Relaxed structures: Ta2WNb3C3N3

One point defect at a time was put into Ta2WNb3C3N3: Ta vacancy; N interstitial. The perfect cell has 36 atoms. Its lattice was held, and the atoms relaxed.

Ta2WNb3C3N3 (P31m), relaxed in PBEsol (VASP):
{"group": "P31m", "cell": {"a": 5.175, "c": 5.459}, "sites": [["C", "3c", 0, 0.3299, 0.997], ["N", "3c", 0, 0.3284, 0.5033], ["Nb", "3c", 0, 0.6659, 0.2453], ["Ta", "2b", "1/3", "2/3", 0.7523], ["W", "1a", 0, 0, 0.7586]]}

A neutral Ta vacancy in Ta2WNb3C3N3 (P31m), 36-atom cell, relaxed in PBEsol (VASP):
{"group": "R3", "cell": {"a": 8.963, "c": 16.378}, "sites": [["C", "9b", 0.1028, 0.5487, 0.555], ["C", "9b", 0.1083, 0.5519, 0.2245], ["C", "9b", 0.1101, 0.5542, 0.8895], ["N", "9b", 0.0945, 0.5438, 0.7225], ["N", "9b", 0.1084, 0.224, 0.7207], ["N", "9b", 0.1092, 0.5531, 0.0553], ["Nb", "9b", 0.2171, 0.108, 0.1366], ["Nb", "9b", 0.2195, 0.1113, 0.8105], ["Nb", "9b", 0.2197, 0.1105, 0.4755], ["Ta", "3a", 0, 0, 0.3052], ["Ta", "3a", 0, 0, 0.639], ["Ta", "9b", 0.0025, 0.6626, 0.6377], ["W", "9b", 0.0059, 0.3348, 0.9672]]}

A neutral N interstitial in Ta2WNb3C3N3 (P31m), 36-atom cell, relaxed in PBEsol (VASP):
37
Lattice="0 5.1745 5.4592 -4.4813 -2.5873 5.4592 4.4813 -2.5873 5.4592" pbc="T T T"
N 0.05 0.02 2.766
Ta 2.985 -1.718 4.125
Ta -1.492 0.852 4.107
W 1.512 0.88 4.122
Ta -0.015 3.442 4.116
W -3.121 -1.678 4.233
Ta 0.128 -1.685 4.205
C -1.509 -2.557 5.406
C 0.034 0.008 5.444
C 2.97 0.01 5.447
C -1.506 2.576 5.472
C -0.023 5.158 5.483
Nb 0.126 1.676 6.703
Nb -1.491 -0.855 6.797
Nb 1.516 -0.884 6.824
N -1.516 -2.581 8.197
N 1.469 -2.598 8.224
N -3.003 -0.026 8.195
N 0.052 0.002 8.194
N 2.966 0.013 8.219
N -2.18 2.618 8.19
N -0.855 2.583 8.181
N 1.572 2.564 8.21
Ta -0.029 -1.712 9.549
Ta -1.482 0.874 9.538
W 1.512 0.85 9.609
C 1.47 -2.602 10.902
C -2.95 0.011 10.864
C -0.022 0.035 10.868
C 1.528 2.544 10.943
Nb 1.364 -0.908 12.153
Nb -2.972 1.733 12.245
Nb -0.022 -3.461 12.282
Nb -1.495 -0.868 12.25
Nb -0.021 1.739 12.254
Nb 2.993 1.71 12.284
N -0.06 0.007 13.669
